Relaxed structures: InGa2AlSb4

In InGa2AlSb4, every Sb atom was replaced by P or As. Each began in the structure of InGa2AlSb4, and the atoms and the lattice relaxed within its symmetry.

InGa2AlSb4 (I-4), relaxed in vdW-DF-cx (SIESTA):
{"group": "I-4", "cell": {"a": 6.29, "c": 12.555}, "sites": [["Al", "2d", 0, 0.5, 0.75], ["Ga", "2a", 0, 0, 0], ["Ga", "2c", 0, 0.5, 0.25], ["In", "2b", 0, 0, 0.5], ["Sb", "8g", 0.2388, 0.76, 0.129]]}

InGa2AlAs4 (I-4), relaxed in LDA (Quantum ESPRESSO):
{"group": "I-4", "cell": {"a": 5.724, "c": 11.404}, "sites": [["Al", "2d", 0, 0.5, 0.75], ["As", "8g", 0.237, 0.7622, 0.1299], ["Ga", "2a", 0, 0, 0], ["Ga", "2c", 0, 0.5, 0.25], ["In", "2b", 0, 0, 0.5]]}

InGa2AlAs4 (I-4), relaxed in vdW-DF-cx (SIESTA):
{"group": "I-4", "cell": {"a": 5.843, "c": 11.663}, "sites": [["Al", "2d", 0, 0.5, 0.75], ["As", "8g", 0.2375, 0.2386, 0.87], ["Ga", "2a", 0, 0, 0], ["Ga", "2c", 0, 0.5, 0.25], ["In", "2b", 0, 0, 0.5]]}
